Relaxed structures: In4TeSe2S

The S and Se atoms of In4TeSe2S were arranged in different patterns on the sites that they share. All patterns used one cell of 16 atoms with 6 of these sites, and the atoms and the lattice relaxed.

In4TeSe2S (P3m1), P3m1 order with 0% unlike pairs, relaxed in PBE+D3(BJ) (Quantum ESPRESSO):
{"group": "P3m1", "cell": {"a": 4.065, "c": 16.77}, "sites": [["In", "1a", 0, 0, 0.1727], ["In", "1a", 0, 0, 0.3385], ["In", "1b", "1/3", "2/3", 0.6675], ["In", "1b", "1/3", "2/3", 0.8345], ["S", "1a", 0, 0, 0.8988], ["Se", "1a", 0, 0, 0.5923], ["Se", "1b", "1/3", "2/3", 0.4143], ["Te", "1b", "1/3", "2/3", 0.0814]]}

In4TeSe2S (P3m1), P3m1 order with 12% unlike pairs, relaxed in PBE+D3(BJ) (Quantum ESPRESSO):
{"group": "P3m1", "cell": {"a": 4.065, "c": 33.495}, "sites": [["In", "1a", 0, 0, 0.0913], ["In", "1a", 0, 0, 0.1743], ["In", "1a", 0, 0, 0.5837], ["In", "1a", 0, 0, 0.6667], ["In", "1c", "2/3", "1/3", 0.3308], ["In", "1c", "2/3", "1/3", 0.4146], ["In", "1c", "2/3", "1/3", 0.8314], ["In", "1c", "2/3", "1/3", 0.9148], ["S", "1a", 0, 0, 0.2991], ["S", "1a", 0, 0, 0.4468], ["Se", "1a", 0, 0, 0.7937], ["Se", "1a", 0, 0, 0.9528], ["Se", "1c", "2/3", "1/3", 0.2121], ["Se", "1c", "2/3", "1/3", 0.7046], ["Te", "1c", "2/3", "1/3", 0.0455], ["Te", "1c", "2/3", "1/3", 0.5379]]}
